Computed properties of BaScP2O8 (P-3m1)

The starting structure is a calculated one from the Alexandria database (agm004879157).

Method
We optimised the atoms and lattice with plane-wave PBEsol in our DFT code, keeping the symmetry. We then ran the hybrid HSE06 (our DFT code) on the result. For comparison we relaxed it with the machine-learned potential MACE-MPA-0 and GAM (VASP).

Computing times, on virtual CPUs of a shared AMD EPYC server
Method | k-points | One run
PBEsol (our DFT code) | 7×7×5 | 10 s on 1 CPU
GAM (VASP) | 7×7×5 | not given
r2SCAN (VASP) | 7×7×5 | not given
HSE06 (our DFT code) | 7×7×5 | 2.6 min on 6 CPUs
MACE-MPA-0 | n/a | under 1 s on 1 CPU
One run is the wall time to compute the 12-atom cell from scratch, at fixed geometry with those k-points, plus any analysis of its bands, orbitals and charges, which differs between methods.

The formation energy's elemental references include orthorhombic P. HSE06 tends to make a metal's bands too wide and its moments too large, so a GGA is often nearer to measurement. GAM is a nonseparable gradient functional of the Minnesota family, made for molecules, including those with transition metals. The density of states is a broadened average over interpolated bands, and can be 20% or more from the value at the Fermi level itself.

Structure
The crystal is trigonal (P-3m1). Its primitive cell in fractional coordinates:
a, b, c = 5.267, 5.267, 7.375 Å; α, β, γ = 90°, 90°, 120°
O 0.3333 0.6667 0.0446
O 0.6667 0.3333 0.9554
O 0.1741 0.8259 0.3224
O 0.8259 0.1741 0.6776
O 0.1741 0.3482 0.3224
O 0.8259 0.6518 0.6776
O 0.6518 0.8259 0.3224
O 0.3482 0.1741 0.6776
P 0.3333 0.6667 0.2527
P 0.6667 0.3333 0.7473
Sc 0 0 0.5
Ba 0 0 0

Properties
Property | Method and value
Formation energy (eV/atom) | PBEsol gives −2.726, MACE-MPA-0 gives −2.853, GAM gives −2.479
Volume per atom (Å³) | PBEsol gives 14.77, MACE-MPA-0 gives 15.74, GAM gives 15.45
Bulk modulus (GPa) | MACE-MPA-0 gives 66
Density of states within 0.4 eV of E_F (states/eV per atom) | PBEsol gives 0.66, HSE06 gives 0.56, GAM gives 0.72
Highest phonon at Γ (cm⁻¹) | PBEsol gives 1023, MACE-MPA-0 gives 971

It has no band gap in PBEsol, and the states at the Fermi level are mainly O p. It has none in HSE06 either.

Stability
At 0 K, PBEsol finds no imaginary vibration at the zone centre.